Relaxed structures: InCuO

Hydrostatic pressure was applied to InCuO. The atoms and the lattice relaxed at each pressure.

InCuO (Cmme), at 15 GPa, relaxed in PBEsol (VASP):
{"group": "Cmme", "cell": {"a": 5.929, "b": 8.822, "c": 3.042}, "sites": [["Cu", "4e", 0.25, 0.25, 0], ["In", "4d", 0, 0, 0.5], ["O", "4g", 0, 0.25, 0.6404]]}
